Computed properties of W2MoSe9 (Cmmm)

This crystal was built from W2MoO9 (Cmmm; itself made from WO3 by substitution) by replacing O by Se.

How was it computed?
We optimised the atoms and lattice with plane-wave PBE in VASP, keeping the symmetry. For comparison we relaxed it with the machine-learned potential PET-OMAD-S.

Computing times, on virtual CPUs of a shared server
Method | k-points | One run
PBE (VASP) | 4×4×6 | 3.8 min on 4 CPUs
PET-OMAD-S | n/a | under 1 s on 1 CPU
One run is the wall time to compute the 12-atom cell from scratch, at fixed geometry with those k-points, plus any analysis of its bands, orbitals and charges, which differs between methods.

A machine-learned potential finds that this structure, once disturbed, distorts and gains at least 211 meV per atom. The density of states is a broadened average over interpolated bands, and can be 20% or more from the value at the Fermi level itself.

Where are the atoms?
The crystal is orthorhombic (Cmmm). Its primitive cell in POSCAR format:
W2MoSe9
1.0
4.8108 -8.3265 0
4.8108 8.3265 0
0 0 4.9173
Se Mo W
9 1 2
Direct
0.2108 0.4245 0
0.5755 0.7892 0
0.7892 0.5755 0
0.795 0.205 0
0 0.5 0.5
0.5 0 0.5
0.5 0.5 0.5
0.205 0.795 0
0.4245 0.2108 0
0.5 0.5 0
0 0.5 0
0.5 0 0

What does the calculation predict?
Method | Formation energy (eV/atom) | Volume per atom (Å³) | Bulk modulus (GPa) | Density of states within 0.4 eV of E_F (states/eV per atom)
PBE | 0.142 | 32.83 | n/a | 0.82
PET-OMAD-S | n/a | 31.42 | 61 | n/a

It has no band gap in PBE.

What is known of its stability?
At 0 K, PET-OMAD-S finds it unstable, with imaginary vibration at the zone centre (down to 101i cm⁻¹). In PBE it is unstable against its elements.